Tetragonal SmPTe from first principles

SmPTe was modelled from SmSbTe (P4/nmm) by replacing Sb by P.

Structure relaxed by PBEsol in the program VASP. Relaxed separately: the machine-learned potential PET-OMat-S.

Computing times, on virtual CPUs of a shared Intel Xeon server
Method | k-points | One run
PBEsol (VASP) | 9×9×4 | 3.8 min on 6 CPUs
HSE06 (VASP) | 5×5×3 | 23 min on 16 CPUs
PET-OMat-S | n/a | under 1 s on 1 CPU
One run is the wall time to compute the 6-atom cell from scratch, at fixed geometry with those k-points, plus any analysis of its bands, orbitals and charges, which differs between methods.

A machine-learned potential finds that this structure, once disturbed, distorts and gains at least 97 meV per atom. The formation energy's elemental references include orthorhombic P. PBEsol: Without U the 4f levels lie too near the Fermi level. The density of states is a broadened average over interpolated bands, and can be 20% or more from the value at the Fermi level itself. The spins were started parallel, and another order may lie lower.

Property | Method and value
Formation energy (eV/atom) | PBEsol gives −0.960, PET-OMat-S gives −1.069
Spin moment per atom (μB) | PBEsol gives 1.76
Volume per atom (Å³) | PBEsol gives 23.66, PET-OMat-S gives 25.00
Density of states at E_F (states/eV per atom) | PBEsol gives 3.47

It has no band gap in PBEsol, and the states at the Fermi level are mainly Sm f.

At 0 K, PET-OMat-S finds it unstable, with imaginary vibration at the zone centre (down to 206i cm⁻¹).

Tetragonal, P4/nmm (No. 129, origin choice 1), with a = 3.953 Å, c = 9.084 Å
P 2a (0, 0, 0)
Te 2c (0, 1/2, 0.383)
Sm 2c (1/2, 0, 0.241)